Computed properties of Pd2NiCd (Pmm2)

Pd2NiCd was derived from Pd2NiZn (Pmm2; itself made from PtAu by substitution) by replacing Zn by Cd.

GPAW relaxed the cell in LDA, with GPAW's LDA PAW data sets, plane waves to 600 eV, Gaussian smearing of 0.1 eV. A copy was also relaxed with the machine-learned potential SevenNet-0 and PBEsol (VASP).

Computing times, on virtual CPUs of a shared server
Method | k-points | One run
LDA (GPAW) | 13×8×8 | 2.9 min on 8 CPUs
PBEsol (VASP) | 13×8×8 | not given
SevenNet-0 | n/a | under 1 s on 1 CPU
One run is the wall time to compute the 4-atom cell from scratch, at fixed geometry with those k-points, plus any analysis of its bands, orbitals and charges, which differs between methods.

The density of states is a broadened average over interpolated bands, and can be 20% or more from the value at the Fermi level itself. The Fermi velocity is from interpolated bands, which at times puts it 10 to 20% too low. The spins were started parallel, and another order may lie lower.

data_Pd2NiCd
_symmetry_space_group_name_H-M 'Pmm2'
_symmetry_Int_Tables_number 25
_cell_length_a 2.765
_cell_length_b 4.367
_cell_length_c 4.658
_cell_angle_alpha 90
_cell_angle_beta 90
_cell_angle_gamma 90
loop_
_atom_site_label
_atom_site_fract_x
_atom_site_fract_y
_atom_site_fract_z
Ni1 0.5 0.5 0.4916
Cd1 0 0.5 0.9974
Pd1 0 0 0.3486
Pd2 0.5 0 0.8291

Property | LDA | SevenNet-0 | PBEsol
Formation energy (eV/atom) | −0.075 | −0.096 | −0.063
Spin moment per atom (μB) | 0.08 | n/a | 0.10
Volume per atom (Å³) | 14.06 | 15.30 | 14.59
Bulk modulus (GPa) | n/a | 140 | n/a
Density of states at E_F (states/eV per atom) | 0.96 | n/a | 0.99
Mean Fermi velocity (10⁵ m/s) | 2.7 | n/a | 2.7

It has no band gap in LDA, and the states at the Fermi level are mainly Ni d and Pd d. rSCAN in the program GPAW has no result, as it didn't converge within the allowed steps.

At 0 K, SevenNet-0 finds no imaginary vibration in a supercell of 64 atoms.